Relaxed structures: MnFe3Al2

In MnFe3Al2 at 8 GPa, every Fe atom was replaced by Co, Cu or Os. Each began in the structure of MnFe3Al2, and the atoms and the lattice relaxed at 8 GPa within its symmetry.

MnFe3Al2 (Cmmm), at 8 GPa, spin-polarized, relaxed in PBEsol (Quantum ESPRESSO):
{"group": "Cmmm", "cell": {"a": 3.944, "b": 11.773, "c": 2.753}, "sites": [["Al", "4i", 0, 0.3331, 0], ["Fe", "2c", 0, 0.5, 0.5], ["Fe", "4j", 0, 0.1609, 0.5], ["Mn", "2a", 0, 0, 0]]}

MnCo3Al2 (Cmmm), at 8 GPa, spin-polarized, relaxed in PBEsol (Quantum ESPRESSO):
{"group": "Cmmm", "cell": {"a": 3.92, "b": 11.77, "c": 2.8}, "sites": [["Al", "4i", 0, 0.3351, 0], ["Co", "2c", 0, 0.5, 0.5], ["Co", "4j", 0, 0.1654, 0.5], ["Mn", "2a", 0, 0, 0]]}

MnCu3Al2 (Cmmm), at 8 GPa, spin-polarized, relaxed in PBEsol (Quantum ESPRESSO):
{"group": "Cmmm", "cell": {"a": 3.65, "b": 10.958, "c": 3.562}, "sites": [["Al", "4i", 0, 0.3389, 0], ["Cu", "2c", 0, 0.5, 0.5], ["Cu", "4j", 0, 0.166, 0.5], ["Mn", "2a", 0, 0, 0]]}

MnOs3Al2 (Cmmm), at 8 GPa, spin-polarized, relaxed in PBEsol (Quantum ESPRESSO):
{"group": "Cmmm", "cell": {"a": 4.176, "b": 12.499, "c": 2.948}, "sites": [["Al", "4i", 0, 0.3338, 0], ["Mn", "2a", 0, 0, 0], ["Os", "2c", 0, 0.5, 0.5], ["Os", "4j", 0, 0.1638, 0.5]]}
